Relaxed structures from a DFT study of interstitial P in BN (F-43m)

They can include metastable forms, forms that only their symmetry keeps from distorting, and reference structures, such as a clean host or a free molecule. Many lattices were held, and may come from another functional.

A supercell with the defect (32 B, 32 N and 1 P atoms, charge +1), relaxed in r2SCAN:
65
Lattice="0 7.2267 0 -7.2267 0 0 0 0 7.2267" pbc="T T T"
B -0.027 3.662 0.002
B -1.805 5.421 0.012
B -3.565 7.2 0.002
B -0.026 7.201 0.717
N -2.691 0.892 0.894
N -4.551 2.675 0.883
N -0.886 2.696 0.901
N -6.335 4.536 0.894
N -2.722 4.504 0.896
N -4.53 6.34 0.901
N -0.977 6.25 1.092
N -6.331 0.896 1.354
B -3.609 1.795 1.796
B -5.431 3.617 1.796
B -1.819 3.605 1.801
B -3.621 5.407 1.801
B -0.002 5.361 1.887
B -1.866 7.225 1.887
B -0.038 1.873 1.971
B -5.353 7.188 1.97
N -4.461 0.903 2.748
N -2.725 2.711 2.69
N -6.324 2.765 2.748
N -4.515 4.501 2.69
N -0.913 4.49 2.725
N -2.736 6.314 2.725
N -0.952 0.92 2.771
N -6.306 6.274 2.771
B -5.397 1.829 3.607
B -1.844 1.825 3.617
B -3.612 3.615 3.6
B -0.004 3.638 3.616
B -5.401 5.382 3.617
B -1.816 5.41 3.61
B -3.589 7.222 3.616
B -0.006 7.22 3.625
N -6.303 0.924 4.451
N -2.725 0.908 4.496
N -4.506 2.72 4.519
N -0.931 2.765 4.468
N -6.319 4.502 4.496
N -2.71 4.516 4.513
N -4.462 6.296 4.468
N -0.913 6.313 4.497
B -0.057 1.873 5.297
B -5.353 7.169 5.297
B -1.826 0.008 5.368
B -3.573 1.824 5.393
B -1.813 3.637 5.414
B -5.403 3.653 5.393
B -7.218 5.4 5.368
B -3.589 5.414 5.414
N -0.969 0.993 6.119
N -6.233 6.257 6.119
N -4.419 0.843 6.247
N -6.383 2.808 6.247
N -2.707 2.72 6.318
N -4.506 4.52 6.318
N -0.904 4.545 6.329
N -2.682 6.322 6.329
B -6.947 0.278 6.557
P -5.673 1.553 7.105
B -1.795 1.806 7.191
B -3.624 3.603 7.211
B -5.42 5.431 7.191

A supercell with the defect (108 B, 108 N and 1 P atoms, charge +1), relaxed in r2SCAN:
217
Lattice="0 10.84 0 -10.84 0 0 0 0 10.84" pbc="T T T"
B -0.03 3.657 0.005
B -1.816 5.431 0.002
B -3.614 7.225 0.005
B -0.002 7.236 0.002
B -5.409 9.024 0.002
B -1.803 9.037 0.02
B -7.183 10.809 0.005
B -3.603 10.837 0.002
B -0.031 10.809 0.729
N -6.32 0.895 0.904
N -2.694 0.893 0.909
N -8.168 2.671 0.899
N -4.515 2.707 0.901
N -0.886 2.692 0.912
N -9.944 4.52 0.904
N -6.336 4.503 0.898
N -2.71 4.515 0.904
N -8.133 6.324 0.901
N -4.521 6.318 0.904
N -0.906 6.328 0.907
N -9.946 8.145 0.909
N -6.325 8.129 0.904
N -2.712 8.127 0.914
N -4.511 9.933 0.907
N -8.147 9.954 0.912
N -0.979 9.86 1.119
N -9.948 0.892 1.371
B -7.222 1.787 1.82
B -3.612 1.81 1.808
B -9.052 3.617 1.82
B -5.424 3.61 1.803
B -1.815 3.616 1.815
B -7.23 5.415 1.803
B -3.62 5.416 1.808
B -0.006 5.427 1.812
B -9.03 7.227 1.808
B -5.423 7.22 1.808
B -1.814 7.215 1.819
B -7.223 9.024 1.815
B -3.624 9.026 1.819
B -5.412 10.834 1.812
B -1.877 -0.001 1.915
B 0 8.962 1.915
B -0.042 1.87 1.997
B -8.97 10.797 1.997
N -4.518 0.903 2.712
N -6.328 2.707 2.704
N -2.717 2.713 2.717
N -8.133 4.511 2.704
N -4.524 4.514 2.706
N -0.909 4.522 2.715
N -9.937 6.322 2.712
N -6.325 6.316 2.706
N -2.718 6.318 2.712
N -8.126 8.122 2.717
N -4.522 8.121 2.712
N -6.317 9.93 2.715
N -8.079 0.896 2.785
N -0.955 0.916 2.804
N -9.944 2.761 2.785
N -0.91 8.088 2.761
N -9.923 9.885 2.804
N -2.751 9.93 2.761
B -5.418 1.808 3.613
B -7.225 3.615 3.611
B -3.623 3.619 3.613
B -9.032 5.421 3.613
B -5.422 5.417 3.61
B -1.816 5.421 3.617
B -7.221 7.216 3.613
B -3.62 7.219 3.616
B -0.002 7.2 3.64
B -5.419 9.023 3.617
B -1.822 9.017 3.645
B -3.639 10.837 3.64
B -9.019 1.82 3.659
B -1.842 1.821 3.664
B -0.007 3.65 3.653
B -9.018 8.997 3.664
B -7.189 10.833 3.653
B -0.011 10.829 3.676
N -9.934 0.906 4.536
N -6.303 0.903 4.529
N -2.735 0.907 4.539
N -8.119 2.72 4.528
N -4.524 2.715 4.512
N -0.916 2.728 4.537
N -9.936 4.537 4.529
N -6.323 4.516 4.512
N -2.719 4.521 4.515
N -8.125 6.316 4.512
N -4.52 6.319 4.516
N -0.909 6.314 4.525
N -9.932 8.104 4.539
N -6.318 8.12 4.515
N -2.72 8.119 4.527
N -8.111 9.923 4.537
N -4.526 9.931 4.525
N -0.915 9.925 4.54
B -7.21 1.812 5.42
B -3.63 1.813 5.423
B -0.005 1.82 5.425
B -9.027 3.629 5.42
B -5.42 3.618 5.416
B -1.819 3.63 5.423
B -7.221 5.419 5.416
B -3.619 5.422 5.42
B -0.002 5.429 5.423
B -9.026 7.209 5.423
B -5.417 7.221 5.42
B -1.813 7.219 5.424
B -7.21 9.02 5.423
B -3.62 9.026 5.424
B -0.001 9.016 5.429
B -9.019 10.834 5.425
B -5.41 10.837 5.423
B -1.823 10.838 5.429
N -8.109 0.907 6.308
N -4.522 0.905 6.319
N -0.914 0.91 6.311
N -9.932 2.73 6.308
N -6.316 2.716 6.322
N -2.729 2.723 6.313
N -8.123 4.523 6.322
N -4.52 4.521 6.322
N -0.91 4.539 6.313
N -9.934 6.317 6.319
N -6.319 6.319 6.322
N -2.715 6.324 6.326
N -8.116 8.111 6.313
N -4.515 8.124 6.326
N -0.908 8.118 6.32
N -9.93 9.926 6.311
N -6.3 9.929 6.313
N -2.721 9.932 6.32
B -3.627 0.001 7.212
B -9.018 1.821 7.187
B -5.41 1.812 7.217
B -1.832 1.822 7.192
B -7.216 3.623 7.219
B -3.621 3.623 7.224
B -0.005 3.649 7.19
B -9.028 5.43 7.217
B -5.417 5.422 7.225
B -1.813 5.431 7.226
B -10.838 7.212 7.212
B -7.217 7.218 7.224
B -3.613 7.226 7.229
B -9.017 9.007 7.192
B -5.409 9.027 7.226
B -1.812 9.027 7.213
B -7.19 10.834 7.19
B -0.001 10.838 7.188
N -9.918 0.921 8.049
N -6.301 0.903 8.112
N -2.741 0.908 8.091
N -8.122 2.718 8.12
N -4.518 2.717 8.129
N -0.927 2.767 8.053
N -9.936 4.538 8.112
N -6.319 4.52 8.13
N -2.719 4.529 8.128
N -8.123 6.322 8.129
N -4.515 6.324 8.132
N -0.906 6.329 8.132
N -9.932 8.098 8.091
N -6.311 8.12 8.128
N -2.708 8.131 8.133
N -8.072 9.912 8.053
N -4.51 9.933 8.132
N -0.908 9.931 8.092
B -0.059 1.874 8.89
B -8.965 10.781 8.89
B -1.835 0.009 8.965
B -7.177 1.821 8.996
B -3.618 1.809 9.022
B -5.414 3.621 9.031
B -1.821 3.633 9.016
B -9.018 3.662 8.996
B -7.218 5.425 9.031
B -3.616 5.427 9.034
B -0.003 5.434 9.029
B -9.03 7.221 9.022
B -5.412 7.224 9.034
B -1.807 7.236 9.037
B -10.83 9.004 8.965
B -7.206 9.018 9.016
B -3.603 9.033 9.037
B -5.405 10.836 9.029
N -0.971 0.996 9.722
N -9.844 9.869 9.722
N -8.034 0.84 9.851
N -4.51 0.902 9.937
N -6.32 2.708 9.933
N -2.712 2.717 9.93
N -9.999 2.806 9.851
N -8.131 4.52 9.933
N -4.517 4.519 9.938
N -0.918 4.531 9.935
N -9.937 6.329 9.937
N -6.32 6.323 9.938
N -2.711 6.331 9.941
N -8.122 8.127 9.93
N -4.509 8.128 9.941
N -0.89 8.151 9.943
N -6.309 9.921 9.935
N -2.688 9.949 9.943
B -10.569 0.271 10.175
P -9.289 1.551 10.719
B -5.412 1.804 10.839
B -1.802 1.805 10.808
B -7.238 3.601 10.828
B -3.615 3.616 10.837
B -9.035 5.427 10.839
B -5.423 5.416 10.839
B -7.224 7.225 10.837
B -9.035 9.037 10.808

A supercell with the defect (32 B, 32 N and 1 P atoms, charge +1), relaxed in HSE06 with r2SCAN's correction to the forces for the k-mesh:
65
Lattice="0 7.1949 0 -7.1949 0 0 0 0 7.1949" pbc="T T T"
B -0.027 3.643 0.009
B -1.798 5.395 0.019
B -3.55 7.166 0.009
B -0.024 7.168 0.727
N -2.68 0.884 0.899
N -4.536 2.657 0.884
N -0.884 2.68 0.906
N -6.309 4.512 0.899
N -2.713 4.48 0.901
N -4.512 6.309 0.906
N -0.977 6.215 1.096
N -6.3 0.893 1.357
B -3.593 1.784 1.795
B -5.408 3.599 1.795
B -1.811 3.587 1.8
B -3.605 5.382 1.799
B -0.001 5.335 1.885
B -1.858 7.192 1.885
B -0.04 1.866 1.968
B -5.327 7.152 1.968
N -4.442 0.896 2.745
N -2.715 2.695 2.686
N -6.297 2.75 2.745
N -4.498 4.477 2.686
N -0.911 4.466 2.722
N -2.726 6.281 2.722
N -0.949 0.912 2.766
N -6.281 6.244 2.766
B -5.373 1.82 3.597
B -1.836 1.816 3.608
B -3.596 3.597 3.591
B -0.005 3.62 3.607
B -5.377 5.357 3.608
B -1.808 5.384 3.601
B -3.572 7.188 3.607
B -0.006 7.187 3.615
N -6.277 0.916 4.443
N -2.714 0.9 4.485
N -4.488 2.705 4.508
N -0.929 2.749 4.457
N -6.293 4.479 4.484
N -2.7 4.492 4.501
N -4.444 6.264 4.456
N -0.911 6.282 4.485
B -0.053 1.864 5.281
B -5.329 7.139 5.281
B -1.819 0.006 5.351
B -3.557 1.814 5.375
B -5.378 3.636 5.375
B -1.804 3.619 5.398
B -7.187 5.374 5.351
B -3.574 5.388 5.398
N -0.967 0.985 6.102
N -6.207 6.225 6.102
N -4.4 0.836 6.228
N -6.357 2.793 6.228
N -2.696 2.704 6.299
N -4.488 4.497 6.299
N -0.903 4.521 6.309
N -2.672 6.29 6.309
B -6.917 0.275 6.532
P -5.646 1.547 7.085
B -1.786 1.795 7.166
B -3.608 3.585 7.185
B -5.398 5.407 7.166

A supercell with the defect (32 B, 32 N and 1 P atoms, charge +1), relaxed in PBEsol with r2SCAN's correction to the forces for the k-mesh:
65
Lattice="0 7.2134 0 -7.2134 0 0 0 0 7.2134" pbc="T T T"
B -0.026 3.653 0.008
B -1.803 5.409 0.018
B -3.559 7.185 0.008
B -0.025 7.186 0.728
N -2.687 0.887 0.901
N -4.543 2.668 0.889
N -0.886 2.687 0.908
N -6.325 4.524 0.901
N -2.72 4.491 0.903
N -4.525 6.326 0.908
N -0.983 6.229 1.095
N -6.321 0.891 1.371
B -3.602 1.79 1.799
B -5.422 3.61 1.799
B -1.815 3.597 1.804
B -3.614 5.396 1.804
B 0 5.349 1.889
B -1.862 7.211 1.889
B -0.042 1.871 1.975
B -5.34 7.169 1.974
N -2.722 2.702 2.693
N -4.509 4.489 2.693
N -0.914 4.478 2.728
N -2.734 6.297 2.728
N -4.453 0.899 2.752
N -0.953 0.913 2.774
N -6.313 2.758 2.752
N -6.298 6.258 2.774
B -5.386 1.825 3.605
B -1.841 1.821 3.618
B -3.604 3.607 3.6
B -0.004 3.63 3.616
B -5.39 5.37 3.618
B -1.813 5.398 3.609
B -3.581 7.207 3.616
B -0.006 7.205 3.624
N -6.293 0.918 4.453
N -2.72 0.902 4.496
N -4.499 2.712 4.519
N -0.932 2.756 4.468
N -6.309 4.491 4.496
N -2.707 4.504 4.512
N -4.455 6.28 4.468
N -0.913 6.298 4.498
B -0.051 1.868 5.296
B -5.343 7.16 5.295
B -1.824 0.004 5.365
B -3.565 1.82 5.388
B -5.391 3.646 5.388
B -1.809 3.628 5.412
B -7.207 5.387 5.365
B -3.583 5.402 5.412
N -0.972 0.988 6.12
N -6.223 6.239 6.119
N -4.405 0.836 6.239
N -6.375 2.806 6.239
N -2.703 2.712 6.316
N -4.5 4.509 6.316
N -0.906 4.532 6.325
N -2.679 6.305 6.325
B -6.935 0.276 6.545
P -5.66 1.551 7.105
B -1.791 1.799 7.186
B -3.617 3.594 7.204
B -5.412 5.42 7.186
